Orthorhombic YReFe11 from first principles

The starting structure is Materials Project mp-1216026.

Method
VASP relaxed the atoms and the lattice in PBE, with PBE PAW potentials (Fe_pv, Y_sv, Re), a 520 eV cutoff, Gaussian smearing of 0.1 eV and 6×6×6 k-points along the computed cell's own vectors. The spins are collinear and spin–orbit coupling is left out, so no moment has an orbital part. An atom's moment is the part within a sphere round it, so the atoms' moments needn't add up to the cell's. In a test, such moments on V to Ni lay typically 0.2 to 0.4 μB from measured ordered moments. In a test, a search of spin orders like the one below ended with antiparallel spins for three in four known antiferromagnets, and with parallel ones for seven in eight ferromagnets.

Computing times, on virtual CPUs of a shared server
Method | k-points | Work | Runs | Total CPU time
PBE (VASP) | 6×6×6 | 1 cell of 13 atoms, relaxed | 9 | 14 h
A total includes any relaxation, mostly from another method's geometry, and further runs for band edges, spin states, other properties or references, whose cells and meshes can differ.

The PBE formation energy is against the pure elements, each relaxed by the same method, and has no fitted corrections. In a test on known compounds, such values lay typically 0.05 eV per atom from measured enthalpies, and over 0.18 in one case of ten. It doesn't show whether the crystal is stable against other compounds.

Results
Net spin moment of the 13-atom cell: PBE gives 21.41 μB
Formation energy: PBE gives −0.022 eV/atom
Volume: PBE gives 12.89 Å³ per atom

In PBE the state given has antiparallel spins that don't cancel, and no gap or one of under 0.1 eV. Its spins started with sizes of 3 μB on Fe. The crystal was first relaxed from a start with parallel spins, and two other patterns of signs were then tried at that geometry. The first state is the one given. The nearest other had antiparallel spins that cancel, and lay 18 meV per atom of Fe above it. An order that wasn't tried may lie lower. The relaxation kept the symmetry of the atoms and their starting spins. Any distortions of under 0.02 Å were then averaged out.

Structure
The crystal is orthorhombic, Imm2 (No. 44), with a = 4.675 Å, b = 8.412 Å, c = 8.518 Å. These and the sites are of the conventional cell, and the computed one has 13 atoms.

Element | Site | Position | Spin moment in PBE (μB)
Fe | 2b | 1/2, 0, 0.2312 | 2.23
Fe | 2b | 0, 1/2, 0.2691 | 1.93
Fe | 4d | 0, 0.2764, 0.4984 | 2.21
Fe | 8e | 0.2497, 0.2501, 0.2506 | 1.76
Fe | 2a | 0, 0, 0.3607 | 2.05
Fe | 4d | 0, 0.3591, 0.9991 | 2.49
Y | 2a | 0, 0, 0.0054 | −0.30
Re | 2a | 0, 0, 0.6364 | −0.55